Relaxed structures: GaSb

The amount of Sn in GaSb was varied, by putting it in place of one Ga atom in cells of 32, 16 and 8 atoms. In each cell the atoms and the lattice relaxed.

GaSb (I-4m2), relaxed in PBE (VASP):
{"group": "I-4m2", "cell": {"a": 5.547, "c": 3.138}, "sites": [["Ga", "2d", 0, 0.5, 0.75], ["Sb", "2a", 0, 0, 0]]}

GaSb (I-4m2), relaxed in PW91 (Quantum ESPRESSO):
{"group": "I-4m2", "cell": {"a": 5.548, "c": 3.148}, "sites": [["Ga", "2d", 0, 0.5, 0.75], ["Sb", "2a", 0, 0, 0]]}

GaSb (I-4m2), relaxed in revTPSS (VASP):
{"group": "I-4m2", "cell": {"a": 5.435, "c": 3.066}, "sites": [["Ga", "2d", 0, 0.5, 0.75], ["Sb", "2a", 0, 0, 0]]}

Sn substituting for Ga in GaSb (I-4m2), 6.25% Sn, relaxed in PBE (VASP):
{"group": "I-4m2", "cell": {"a": 11.045, "c": 12.841}, "sites": [["Ga", "2b", 0, 0, 0.5], ["Ga", "2c", 0, 0.5, 0.25], ["Ga", "2d", 0, 0.5, 0.75], ["Ga", "4e", 0, 0, 0.2549], ["Ga", "4f", 0, 0.5, 0.0232], ["Ga", "16j", 0.2494, 0.25, 0.1249], ["Sb", "8i", 0, 0.2465, 0.4365], ["Sb", "8i", 0, 0.2485, 0.1886], ["Sb", "8i", 0, 0.2501, 0.6864], ["Sb", "8i", 0, 0.265, 0.9341], ["Sn", "2a", 0, 0, 0]]}

Sn substituting for Ga in GaSb (I-4m2), 12.5% Sn, relaxed in PBE (VASP):
{"group": "I-42m", "cell": {"a": 7.942, "c": 12.591}, "sites": [["Ga", "2a", 0, 0, 0], ["Ga", "4e", 0, 0, 0.2467], ["Ga", "8h", 0, 0.5, 0.1249], ["Sb", "8i", 0.2398, 0.2398, 0.9337], ["Sb", "8i", 0.2498, 0.2498, 0.187], ["Sn", "2b", 0, 0, 0.5]]}

Sn substituting for Ga in GaSb (I-4m2), 25% Sn, relaxed in PBE (VASP):
{"group": "I-42m", "cell": {"a": 8.007, "c": 6.344}, "sites": [["Ga", "2a", 0, 0, 0], ["Ga", "4d", 0, 0.5, 0.25], ["Sb", "8i", 0.2401, 0.2401, 0.1342], ["Sn", "2b", 0, 0, 0.5]]}

Sn substituting for Ga in GaSb (I-4m2), 25% Sn, relaxed in PW91 (Quantum ESPRESSO):
{"group": "I-42m", "cell": {"a": 8.013, "c": 6.357}, "sites": [["Ga", "2a", 0, 0, 0], ["Ga", "4d", 0, 0.5, 0.25], ["Sb", "8i", 0.2401, 0.2401, 0.1339], ["Sn", "2b", 0, 0, 0.5]]}

Sn substituting for Ga in GaSb (I-4m2), 25% Sn, relaxed in revTPSS (VASP):
{"group": "I-42m", "cell": {"a": 7.846, "c": 6.213}, "sites": [["Ga", "2a", 0, 0, 0], ["Ga", "4d", 0, 0.5, 0.25], ["Sb", "8i", 0.2394, 0.2394, 0.8655], ["Sn", "2b", 0, 0, 0.5]]}
